Relaxed structures: La2Au3Al4Ge

In La2Au3Al4Ge, one Al atom in 12 (site 3 of 3) was replaced by Si or Ga. All runs used one cell of 30 atoms, in which the atoms and the lattice relaxed.

La2Au3Al4Ge (C222), relaxed in r2SCAN:
{"group": "C222", "cell": {"a": 6.292, "b": 6.322, "c": 10.399}, "sites": [["Al", "2c", 0, 0.5, 0.5], ["Al", "2d", 0, 0, 0.5], ["Al", "4k", 0.25, 0.25, 0.8688], ["Au", "2a", 0, 0, 0], ["Au", "4k", 0.25, 0.25, 0.6282], ["Ge", "2b", 0, 0.5, 0], ["La", "4k", 0.25, 0.25, 0.2473]]}

La2Au3Al4Ge (C222), relaxed in PBEsol:
{"group": "C222", "cell": {"a": 6.25, "b": 6.278, "c": 10.321}, "sites": [["Al", "2c", 0, 0.5, 0.5], ["Al", "2d", 0, 0, 0.5], ["Al", "4k", 0.25, 0.25, 0.868], ["Au", "2a", 0, 0, 0], ["Au", "4k", 0.25, 0.25, 0.6279], ["Ge", "2b", 0, 0.5, 0], ["La", "4k", 0.25, 0.25, 0.2472]]}

La2Au3Al4Ge (C222), relaxed in HSE06:
{"group": "C222", "cell": {"a": 6.284, "b": 6.299, "c": 10.433}, "sites": [["Al", "2c", 0, 0.5, 0.5], ["Al", "2d", 0, 0, 0.5], ["Al", "4k", 0.25, 0.25, 0.867], ["Au", "2a", 0, 0, 0], ["Au", "4k", 0.25, 0.25, 0.6277], ["Ge", "2b", 0, 0.5, 0], ["La", "4k", 0.25, 0.25, 0.2483]]}

La2Au3Al4Ge (C222), relaxed in HISS:
{"group": "C222", "cell": {"a": 6.271, "b": 6.281, "c": 10.435}, "sites": [["Al", "2c", 0, 0.5, 0.5], ["Al", "2d", 0, 0, 0.5], ["Al", "4k", 0.25, 0.25, 0.8668], ["Au", "2a", 0, 0, 0], ["Au", "4k", 0.25, 0.25, 0.6279], ["Ge", "2b", 0, 0.5, 0], ["La", "4k", 0.25, 0.25, 0.2486]]}

Si substituting for Al (site 3 of 3) in La2Au3Al4Ge (C222), 1 in 12, relaxed in r2SCAN:
30
Lattice="4.4711 -4.449 0 8.9219 4.4287 0 0 0 10.3847" pbc="T T T"
Au 4.464 -0.007 0.014
Al 11.161 -0.017 1.338
Al 2.243 0.001 1.365
Al 6.686 -0.015 1.365
La 4.474 -2.239 2.557
La 8.925 -2.223 2.557
La 8.925 2.208 2.583
Au 11.161 -0.017 3.845
Au 2.232 -0.003 3.863
Au 6.697 -0.011 3.863
Al 4.466 -4.445 5.191
Al 2.24 -2.23 5.195
Al 6.7 -2.231 5.208
Al 4.464 -0.007 5.199
Al 8.933 -0.017 5.191
Al 6.689 2.216 5.195
Au 4.464 -2.23 6.546
Au 4.465 2.217 6.546
Au 8.925 2.208 6.533
La 2.222 -0.008 7.828
La 6.707 -0.006 7.828
La 11.161 -0.017 7.84
Si 8.925 2.208 8.964
Al 4.446 -2.237 9.052
Al 4.483 2.223 9.052
Ge 6.768 2.201 10.349
Ge 11.083 2.215 10.349
Ge 6.7 -2.231 10.368
Au 8.912 0.041 10.378
Au 8.939 4.374 10.378

Si substituting for Al (site 3 of 3) in La2Au3Al4Ge (C222), 1 in 12, relaxed in PBEsol:
30
Lattice="4.4371 -4.4178 0 8.8565 4.4001 0 0 0 10.3088" pbc="T T T"
Au 4.431 -0.006 0.013
Al 11.078 -0.015 1.336
Al 2.224 0.002 1.364
Al 6.639 -0.014 1.364
La 4.44 -2.223 2.536
La 8.86 -2.206 2.536
La 8.859 2.194 2.566
Au 2.216 -0.002 3.838
Au 6.647 -0.01 3.838
Au 11.078 -0.015 3.818
Al 4.432 -4.412 5.154
Al 2.224 -2.214 5.157
Al 6.65 -2.215 5.171
Al 4.431 -0.006 5.161
Al 8.867 -0.017 5.154
Al 6.638 2.203 5.157
Au 4.431 -2.213 6.497
Au 4.431 2.201 6.497
Au 8.859 2.194 6.481
La 2.205 -0.01 7.773
La 6.657 -0.002 7.773
La 11.078 -0.015 7.784
Si 8.859 2.194 8.886
Al 4.414 -2.223 8.98
Al 8.886 -2.206 8.98
Ge 6.65 -2.215 10.295
Au 8.847 0.051 10.296
Ge 6.715 2.186 10.276
Ge 11.004 2.202 10.276
Au 8.872 4.337 10.296

Si substituting for Al (site 3 of 3) in La2Au3Al4Ge (C222), 1 in 12, relaxed in HSE06:
30
Lattice="4.4602 -4.4386 0 8.9028 4.4208 0 0 0 10.409" pbc="T T T"
Au 4.454 -0.006 0.012
Al 2.238 0.001 1.385
Al 6.67 -0.013 1.385
Al 11.136 -0.015 1.36
La 4.465 -2.234 2.572
La 8.904 -2.217 2.572
La 8.906 2.204 2.596
Au 2.228 -0.002 3.876
Au 6.681 -0.009 3.876
Au 11.136 -0.015 3.859
Al 6.684 -2.225 5.221
Al 4.454 -0.006 5.211
Al 8.913 -0.013 5.203
Al 13.359 -0.016 5.203
Al 6.677 2.212 5.207
Al 11.135 2.197 5.207
Au 8.906 2.204 6.55
Au 4.453 -2.226 6.556
Au 8.916 -2.225 6.556
La 2.215 -0.009 7.838
La 6.694 -0.003 7.838
La 11.136 -0.015 7.849
Si 8.906 2.204 8.97
Al 4.434 -2.231 9.056
Al 4.474 2.219 9.056
Ge 6.684 -2.225 10.392
Au 8.891 0.049 10.4
Ge 6.755 2.199 10.373
Ge 11.057 2.21 10.373
Au 8.921 4.36 10.4

Si substituting for Al (site 3 of 3) in La2Au3Al4Ge (C222), 1 in 12, relaxed in HISS:
30
Lattice="4.45 -4.4286 0 8.8836 4.4121 0 0 0 10.4053" pbc="T T T"
Au 4.445 -0.005 0.012
Al 2.234 0.002 1.385
Al 6.655 -0.013 1.385
Al 11.111 -0.014 1.356
La 4.455 -2.229 2.572
La 8.884 -2.211 2.572
La 8.886 2.201 2.602
Au 2.223 -0.002 3.873
Au 6.666 -0.009 3.873
Au 11.111 -0.014 3.854
Al 6.67 -2.22 5.22
Al 4.445 -0.005 5.21
Al 8.893 -0.012 5.201
Al 13.33 -0.016 5.201
Al 6.663 2.208 5.205
Al 11.11 2.193 5.205
Au 4.443 -2.222 6.557
Au 8.896 -2.218 6.557
Au 8.886 2.201 6.553
La 2.212 -0.007 7.833
La 6.677 -0.004 7.833
La 11.111 -0.014 7.843
Si 8.886 2.201 8.964
Al 4.421 -2.228 9.056
Al 4.468 2.217 9.056
Ge 6.67 -2.22 10.389
Au 8.867 0.06 10.393
Ge 6.749 2.193 10.368
Ge 11.024 2.208 10.368
Au 8.905 4.341 10.393

Ga substituting for Al (site 3 of 3) in La2Au3Al4Ge (C222), 1 in 12, relaxed in r2SCAN:
30
Lattice="4.468 -4.4645 0 8.9061 4.4346 0 0 0 10.4213" pbc="T T T"
Au 4.474 -4.439 0.027
Au 4.458 -0.01 0.009
Au 8.91 -0.045 0.027
Al 2.234 -0.01 1.37
Al 6.682 -0.01 1.37
Al 11.145 -0.025 1.365
La 4.471 -2.239 2.579
La 8.913 -2.246 2.579
La 8.911 2.207 2.582
Au 2.233 -0.003 3.875
Au 6.684 -0.017 3.875
Au 11.145 -0.025 3.867
Al 4.466 -4.448 5.204
Al 2.251 -2.234 5.204
Al 6.692 -2.242 5.219
Al 4.458 -0.01 5.22
Al 8.918 -0.036 5.204
Al 6.665 2.214 5.204
Au 8.911 2.207 6.487
Au 4.464 -2.236 6.56
Au 4.452 2.216 6.56
La 2.218 -0.007 7.851
La 6.698 -0.013 7.851
La 11.145 -0.025 7.853
Ga 8.911 2.207 9.01
Al 4.45 -2.229 9.061
Al 4.467 2.209 9.061
Ge 6.692 -2.242 10.416
Ge 6.708 2.215 10.415
Ge 11.114 2.2 10.415

Ga substituting for Al (site 3 of 3) in La2Au3Al4Ge (C222), 1 in 12, relaxed in PBEsol:
30
Lattice="4.4359 -4.433 0 8.8458 4.407 0 0 0 10.3396" pbc="T T T"
Au 4.442 -4.416 0.022
Au 4.427 -0.009 0.009
Au 8.848 -0.035 0.022
Al 2.219 -0.008 1.368
Al 6.635 -0.01 1.368
Al 11.068 -0.022 1.36
La 4.438 -2.223 2.556
La 8.852 -2.227 2.556
La 8.85 2.195 2.563
Au 2.217 -0.002 3.848
Au 6.637 -0.015 3.848
Au 11.068 -0.022 3.838
Al 4.434 -4.418 5.163
Al 2.234 -2.218 5.164
Al 6.645 -2.225 5.178
Al 4.427 -0.009 5.179
Al 8.856 -0.032 5.163
Al 6.621 2.201 5.164
Au 8.85 2.195 6.438
Au 4.433 -2.22 6.507
Au 4.422 2.203 6.507
La 2.203 -0.006 7.79
La 6.651 -0.011 7.79
La 11.068 -0.022 7.791
Ga 8.85 2.195 8.934
Al 4.417 -2.214 8.985
Al 4.437 2.197 8.985
Ge 6.645 -2.225 10.334
Ge 6.666 2.199 10.332
Ge 11.034 2.191 10.332

Ga substituting for Al (site 3 of 3) in La2Au3Al4Ge (C222), 1 in 12, relaxed in HSE06:
30
Lattice="4.4507 -4.4461 0 8.8912 4.436 0 0 0 10.458" pbc="T T T"
Au 4.453 -4.419 0.026
Au 4.447 -0.003 0.008
Au 8.892 -0.034 0.026
Al 2.228 -0.007 1.393
Al 6.667 0 1.393
Al 11.118 -0.008 1.396
La 4.457 -2.225 2.6
La 8.889 -2.227 2.6
La 8.893 2.215 2.601
Au 2.228 0 3.892
Au 6.667 -0.007 3.892
Au 11.118 -0.008 3.89
Al 4.451 -4.432 5.221
Al 2.24 -2.223 5.223
Al 6.673 -2.226 5.236
Al 4.447 -0.003 5.237
Al 8.894 -0.021 5.221
Al 6.655 2.216 5.223
Au 8.893 2.215 6.512
Au 4.45 -2.224 6.576
Au 4.444 2.217 6.576
La 2.214 -0.003 7.867
La 6.681 -0.004 7.867
La 11.118 -0.008 7.865
Ga 8.893 2.215 9.032
Al 4.438 -2.215 9.07
Al 4.456 2.208 9.07
Ge 6.673 -2.226 10.452
Ge 6.687 2.223 10.453
Ge 11.099 2.206 10.453

Ga substituting for Al (site 3 of 3) in La2Au3Al4Ge (C222), 1 in 12, relaxed in HISS:
30
Lattice="4.4368 -4.4316 0 8.8709 4.4289 0 0 0 10.4603" pbc="T T T"
Au 4.44 -4.41 0.024
Au 4.436 -0.001 0.009
Au 8.869 -0.023 0.024
Al 2.222 -0.006 1.394
Al 6.65 0.004 1.394
Al 11.09 -0.002 1.398
La 4.444 -2.217 2.603
La 8.865 -2.216 2.603
La 8.871 2.214 2.606
Au 2.222 0.002 3.889
Au 6.65 -0.003 3.889
Au 11.09 -0.002 3.888
Al 4.438 -4.418 5.223
Al 2.233 -2.215 5.225
Al 6.654 -2.217 5.237
Al 4.436 -0.001 5.238
Al 8.871 -0.016 5.223
Al 6.639 2.213 5.225
Au 8.871 2.214 6.519
Au 4.438 -2.216 6.581
Au 4.434 2.214 6.581
La 2.208 -0.001 7.866
La 6.664 -0.001 7.866
La 11.09 -0.002 7.863
Ga 8.871 2.214 9.031
Al 4.424 -2.207 9.073
Al 4.448 2.205 9.073
Ge 6.654 -2.217 10.453
Ge 6.676 2.222 10.453
Ge 11.066 2.206 10.453
